Relaxed structures: FePtP

In FePtP, every P atom was replaced by As or Sb. Each began in the structure of FePtP, and the atoms and the lattice relaxed within its symmetry.

FePtAs (P-62m), held on the lattice of FePtP, spin-polarized, relaxed in PBE (Quantum ESPRESSO):
{"group": "P-62m", "cell": {"a": 6.224, "c": 3.754}, "sites": [["As", "1a", 0, 0, 0], ["As", "2d", "1/3", "2/3", 0.5], ["Fe", "3f", 0, 0.598, 0], ["Pt", "3g", 0, 0.2615, 0.5]]}
